Crystal record: MgV2F6 (C2/m)

This crystal was derived from MgV2Cl6 (C2/m) by replacing Cl by F.

The DFT code relaxed the cell in r2SCAN+D3(BJ), with the DFT code's soft PAW datasets, plane waves to 500 eV, Gaussian smearing of 0.02 eV. A copy was also relaxed with the hybrid HSE06+D3(BJ) and rVV10.

Computing times, on virtual CPUs of a shared Intel Xeon server
Method | k-points | One run
r2SCAN+D3(BJ) | 8×8×4 | 2.5 min on 2 CPUs
rVV10 | 8×8×4 | 85 s on 2 CPUs
r2SCAN | 8×8×4 | 90 s on 2 CPUs
HISS | 5×5×2 | 3.2 min on 1 CPU
HSE06+D3(BJ) | 5×5×3 | 1.8 min on 2 CPUs
PBEsol+DMFT (w2dynamics) | 12×12×6 | not given
One run is the wall time to compute the 9-atom cell from scratch, at fixed geometry with those k-points, plus any analysis of its bands, orbitals and charges, which differs between methods. Semilocal runs correct the energies, forces and stresses of HSE06+D3(BJ) for a coarse k-mesh, and a single run's time leaves them out. DMFT's k-points and times are for primitive cells, which can have fewer atoms, and one run covers its bands and all the iterations of its loop.

HSE06+D3(BJ): In tests on layered crystals, this functional made a layer's own lattice about 1% too small, and put the layers about 3% too close. The HSE06+D3(BJ) k-mesh is coarse, which can put its gap about 0.05 eV off. Bulk MgV2F6 was computed with parallel spins. At its relaxed geometry under rVV10, the lower of two antiparallel starts ends about 30 meV per magnetic atom lower, so the moment, gap and stability given are not the ground state's.

data_MgV2F6
_symmetry_space_group_name_H-M 'C2/m'
_symmetry_Int_Tables_number 12
_cell_length_a 9.972
_cell_length_b 3.18
_cell_length_c 6.906
_cell_angle_alpha 90
_cell_angle_beta 93.33
_cell_angle_gamma 90
loop_
_atom_site_label
_atom_site_fract_x
_atom_site_fract_y
_atom_site_fract_z
Mg1 0 0 0
F1 0.0313 0 0.2869
F2 0.2969 0 0.3701
F3 0.6259 0 0.029
V1 0.6644 0 0.3292

Property | Method and value
Band gap (eV) | r2SCAN+D3(BJ) gives 2.12, HSE06+D3(BJ) gives 3.56, rVV10 gives 1.03
Formation energy (eV/atom) | r2SCAN+D3(BJ) gives −3.170, HSE06+D3(BJ) gives −3.190, rVV10 gives −2.857
Spin moment per atom (μB) | r2SCAN+D3(BJ) gives 0.67, HSE06+D3(BJ) gives 0.67, rVV10 gives 0.67
Volume per atom (Å³) | r2SCAN+D3(BJ) gives 12.15, HSE06+D3(BJ) gives 12.17, rVV10 gives 12.51

In r2SCAN+D3(BJ) the valence edge is mainly V d; the conduction edge is mainly V s, Mg s and F s. The hybrid HISS in a DFT program disagrees on the band gap, giving 4.77 eV. Dynamical mean-field theory (PBEsol+DMFT in w2dynamics; U = 5.8 eV and J = 0.64 eV on V d; a static U of 12 eV on F p) describes the paramagnet at 600 K. Such results depend on U and J, and a gap is typically 0.6 eV off. The paramagnet is an insulator, whose gap is set by a wide band with few states. It has a gap of about 4.7 eV and unscreened d moments of up to 3.0 μB.

At 0 K, r2SCAN+D3(BJ) finds no imaginary vibration at the zone centre.